Monoclinic W3ReSe2Te6 from first principles

W3ReSe2Te6 was derived from W3MoSe2Te6 (Pm; itself made from WTe2 by substitution) by replacing Mo by Re.

r2SCAN+D3(BJ): meta-GGA DFT (VASP), gave the structure
PBE+D3(BJ): plane-wave DFT (GPAW), relaxed for itself
LDA: plane-wave DFT (Quantum ESPRESSO), at the r2SCAN+D3(BJ) geometry

Computing times, on virtual CPUs of a shared server
Method | k-points | One run
r2SCAN+D3(BJ) (VASP) | 6×10×3 | not given
r2SCAN+D3(BJ) (GPAW) | 6×10×3 | 6.1 min on 8 CPUs
PBE+D3(BJ) (GPAW) | 6×10×3 | 2.6 min on 8 CPUs
LDA (Quantum ESPRESSO) | 6×10×3 | not given
r2SCAN (VASP) | 6×10×3 | not given
One run is the wall time to compute the 12-atom cell from scratch, at fixed geometry with those k-points, plus any analysis of its bands, orbitals and charges, which differs between methods.

A machine-learned potential finds that this structure, once disturbed, distorts and gains at least 12 meV per atom. The density of states is a broadened average over interpolated bands, and can be 20% or more from the value at the Fermi level itself.

Property | Method and value
Formation energy (eV/atom) | r2SCAN+D3(BJ) gives −0.174, PBE+D3(BJ) gives −0.141
Volume per atom (Å³) | r2SCAN+D3(BJ) gives 24.98, PBE+D3(BJ) gives 23.71
Density of states within 0.4 eV of E_F (states/eV per atom) | r2SCAN+D3(BJ) gives 0.30, PBE+D3(BJ) gives 0.35, LDA gives 0.35

It has no band gap in r2SCAN+D3(BJ), and the states at the Fermi level are mainly Re d, W d and Te p.

The crystal is monoclinic, Pm (No. 6), with a = 6.179 Å, b = 3.430 Å, c = 14.150 Å, β = 91.9°. Its sites are Se 1a (0.275, 0, 0.8726), 1b (0.377, 1/2, 0.6037); Re 1a (0.024, 0, 0.0078); Te 1b (0.774, 1/2, 0.8970), 1a (0.211, 0, 0.4049), 1b (0.700, 1/2, 0.3672), 1a (0.887, 0, 0.6603), 1b (0.141, 1/2, 0.1473), 1a (0.646, 0, 0.1064); W 1b (0.976, 1/2, 0.5197), 1b (0.385, 1/2, 0.9960), 1a (0.606, 0, 0.5076).